Computed properties of MgCoZn12 (C2/m)

The starting structure is a calculated one, made by putting other elements into a structure from the Materials Project or the Crystallography Open Database and relaxing it with the learned potential PET-OMat.

We optimised the atoms and lattice with plane-wave r2SCAN in our DFT code, keeping the symmetry. We then ran the hybrid HSE06 (our DFT code) on the result. For comparison we relaxed it with PBEsol (our DFT code).

Computing times, on virtual CPUs of a shared AMD EPYC server
Method | k-points | One run
r2SCAN (our DFT code) | 5×5×6 | 93 s on 1 CPU
r2SCAN (VASP) | 5×5×6 | not given
PBEsol (our DFT code) | 5×5×6 | 61 s on 1 CPU
r2SCAN (our DFT code, second run) | 5×5×6 | 2.4 min on 2 CPUs
HSE06 (our DFT code) | 5×5×6 | 87 s on 8 CPUs
HISS (our DFT code) | 5×5×6 | 80 s on 8 CPUs
One run is the wall time to compute the 14-atom cell from scratch, at fixed geometry with those k-points, plus any analysis of its bands, orbitals and charges, which differs between methods.

The properties listed below are for a state with no moment on Co. HSE06 tends to make a metal's bands too wide and its moments too large, so a GGA is often nearer to measurement. The density of states is a broadened average over interpolated bands, and can be 20% or more from the value at the Fermi level itself.

The crystal is monoclinic (C2/m). Its primitive cell in POSCAR format:
MgCoZn12
1.0
5.3471 -3.5777 -0.0025
5.3471 3.5777 -0.0025
-1.2341 0 5.2105
Mg Co Zn
1 1 12
Direct
0 0 0
0 0 0.5
0.223 0.223 0.3855
0.777 0.777 0.6145
0.3846 0.3846 0.0534
0.6154 0.6154 0.9466
0.771 0.3806 0.3323
0.229 0.6194 0.6677
0.6194 0.229 0.6677
0.3806 0.771 0.3323
0.9957 0.3639 0.7913
0.0043 0.6361 0.2087
0.6361 0.0043 0.2087
0.3639 0.9957 0.7913

Property | r2SCAN | HSE06 | PBEsol
Formation energy (eV/atom) | −0.038 | n/a | −0.058
Volume per atom (Å³) | 14.24 | n/a | 14.06
Bulk modulus (GPa) | n/a | n/a | 95
Density of states within 0.4 eV of E_F (states/eV per atom) | 0.25 | 0.21 | 0.26
Shear modulus (GPa) | n/a | n/a | 44

It has no band gap in r2SCAN, and the states at the Fermi level are mainly Zn p and Co d. It has none in HSE06 or HISS either. The machine-learned potential SevenNet-l3i5 disagrees on the shear modulus, giving 18 GPa.

At 0 K, PBEsol finds no imaginary vibration at the zone centre.